Relaxed structures: PtP2

In PtP2, one Pt atom in 8 was replaced by Co or Ni. All runs used one cell of 24 atoms, in which the atoms and the lattice relaxed.

Co substituting for Pt in PtP2 (Pa-3), 1 in 8, relaxed in r2SCAN (VASP):
{"group": "R-3", "cell": {"a": 8.037, "c": 19.712}, "sites": [["Co", "3a", 0, 0, 0], ["P", "6c", 0, 0, 0.1951], ["P", "6c", 0, 0, 0.305], ["P", "18f", 0.0183, 0.7701, 0.062], ["P", "18f", 0.0223, 0.7605, 0.5654], ["Pt", "3b", 0, 0, 0.5], ["Pt", "9d", 0, 0.5, 0.5], ["Pt", "9e", 0, 0.5, 0]]}

Co substituting for Pt in PtP2 (Pa-3), 1 in 8, relaxed in PBEsol (Quantum ESPRESSO):
{"group": "R-3", "cell": {"a": 7.991, "c": 19.585}, "sites": [["Co", "3a", 0, 0, 0], ["P", "6c", 0, 0, 0.1946], ["P", "6c", 0, 0, 0.3055], ["P", "18f", 0.0163, 0.7701, 0.0615], ["P", "18f", 0.0213, 0.76, 0.5653], ["Pt", "3b", 0, 0, 0.5], ["Pt", "9d", 0, 0.5, 0.5], ["Pt", "9e", 0, 0.5, 0]]}

Ni substituting for Pt in PtP2 (Pa-3), 1 in 8, relaxed in r2SCAN (VASP):
{"group": "R-3", "cell": {"a": 8.052, "c": 19.718}, "sites": [["Ni", "3a", 0, 0, 0], ["P", "6c", 0, 0, 0.1953], ["P", "6c", 0, 0, 0.305], ["P", "18f", 0.0189, 0.2528, 0.0631], ["P", "18f", 0.0215, 0.2615, 0.5653], ["Pt", "3b", 0, 0, 0.5], ["Pt", "9d", 0, 0.5, 0.5], ["Pt", "9e", 0, 0.5, 0]]}

Ni substituting for Pt in PtP2 (Pa-3), 1 in 8, relaxed in PBEsol (Quantum ESPRESSO):
{"group": "R-3", "cell": {"a": 8.007, "c": 19.596}, "sites": [["Ni", "3a", 0, 0, 0], ["P", "6c", 0, 0, 0.1947], ["P", "6c", 0, 0, 0.3055], ["P", "18f", 0.0171, 0.7659, 0.0626], ["P", "18f", 0.0204, 0.7594, 0.5651], ["Pt", "3b", 0, 0, 0.5], ["Pt", "9d", 0, 0.5, 0.5], ["Pt", "9e", 0, 0.5, 0]]}
